Crystal record: SbNbTe4 (P-6m2)

This crystal was derived from SbVTe4 (P-6m2; itself made from WSe2 by substitution) by replacing V by Nb.

Structure relaxed by PBE+D3(BJ) in the program VASP.

Computing times, on virtual CPUs of a shared server
Method | k-points | One run
PBE+D3(BJ) (VASP) | 12×12×3 | 2.2 min on 1 CPU
One run is the wall time to compute the 6-atom cell from scratch, at fixed geometry with those k-points, plus any analysis of its bands, orbitals and charges, which differs between methods.

The density of states is a broadened average over interpolated bands, and can be 20% or more from the value at the Fermi level itself.

The crystal is hexagonal (P-6m2). Its primitive cell in POSCAR format:
SbNbTe4
1.0
3.6848 0 0
-1.8424 3.1911 0
0 0 14.1664
Nb Sb Te
1 1 4
Direct
0.3333 0.6667 0
0.6667 0.3333 0.5
0.3333 0.6667 0.6521
0.6667 0.3333 0.1285
0.3333 0.6667 0.3479
0.6667 0.3333 0.8715

Method | Formation energy (eV/atom) | Volume per atom (Å³) | Density of states at E_F (states/eV per atom)
PBE+D3(BJ) | −0.141 | 27.76 | 0.88

It has no band gap in PBE+D3(BJ), and the states at the Fermi level are mainly Nb d and Te p.